Magnetic moments of Na2FeGeO4 (Pmn21)

The starting structure is that of Li2CdGeO4 (Pmn21), with Cd replaced by Fe, and Li replaced by Na.

VASP relaxed the atoms and the lattice in PBE+U, with PBE PAW potentials (O, Na_pv, Fe_pv, Ge_d), a 520 eV cutoff, Gaussian smearing of 0.05 eV, U = 5.3 eV on Fe d and 4×4×4 k-points along the computed cell's own vectors. r2SCAN was run once at that geometry, with no U, from the same starting spins. The spins are collinear and spin–orbit coupling is left out, so no moment has an orbital part. An atom's moment is the part within a sphere round it, so the atoms' moments needn't add up to the cell's. In a test, such moments on V to Ni lay typically 0.2 to 0.4 μB from measured ordered moments. In a test, a search of spin orders like the one below ended with antiparallel spins for three in four known antiferromagnets, and with parallel ones for seven in eight ferromagnets.

Computing times, on virtual CPUs of a shared Intel Xeon server
Method | k-points | Work | Runs | Total CPU time
PBE+U (VASP) | 4×4×4 | 1 cell of 16 atoms, relaxed | 4 | 80 min
r2SCAN (VASP) | 4×4×4 | 1 cell of 16 atoms, fixed geometry | 1 | 40 min
A total includes any relaxation, mostly from another method's geometry, and further runs for band edges, spin states, other properties or references, whose cells and meshes can differ.

The PBE+U formation energy is against the pure elements, each relaxed by the same method but with no U on Fe. It includes the fitted corrections of Wang et al. (2021) that the Materials Project uses: −0.687 eV for each O and −2.256 eV for each Fe. In a test on known compounds, such values lay typically 0.05 eV per atom from measured enthalpies, and over 0.18 in one case of ten. It doesn't show whether the crystal is stable against other compounds.

The crystal is orthorhombic (Pmn21). Its 16-atom cell in fractional coordinates:
a, b, c = 6.608, 6.193, 5.53 Å; α, β, γ = 90°, 90°, 90°
O 0 0.8884 0.6183
O 0 0.1337 0.1632
O 0.5 0.1116 0.1183
O 0.5 0.8663 0.6632
O 0.7254 0.704 0.0685
O 0.7746 0.296 0.5685
O 0.2254 0.296 0.5685
O 0.2746 0.704 0.0685
Na 0.7507 0.3361 0.9916
Na 0.2507 0.6639 0.4916
Na 0.2493 0.3361 0.9916
Na 0.7493 0.6639 0.4916
Fe 0.5 0.1503 0.4864
Fe 0 0.8497 0.9864
Ge 0 0.1503 0.484
Ge 0.5 0.8497 0.984

Spin moments in μB, in the same order of atoms:
PBE+U: 0.03 0.03 0.03 0.03 0.03 0.03 0.03 0.03 0.00 0.00 0.00 0.00 3.71 3.71 0.01 0.01
r2SCAN: 0.05 0.06 0.05 0.06 0.06 0.06 0.06 0.06 0.00 0.00 0.00 0.00 3.60 3.60 0.01 0.01

Net spin moment of the 16-atom cell: PBE+U gives 8.00 μB, r2SCAN gives 8.01 μB
Formation energy: PBE+U gives −1.972 eV/atom
Volume: PBE+U gives 14.15 Å³ per atom

In PBE+U the state given has parallel spins, and a gap at the computed k-points. Its spins started with sizes of 5 μB on Fe. The crystal was first relaxed from a start with parallel spins, and one other pattern of signs was then tried at that geometry. The first state is the one given. The other had antiparallel spins that cancel, and lay within 1 meV per atom of Fe of it, above or below. So small a difference leaves the true order open. The relaxation kept the symmetry of the atoms and their starting spins. Any distortions of under 0.02 Å were then averaged out.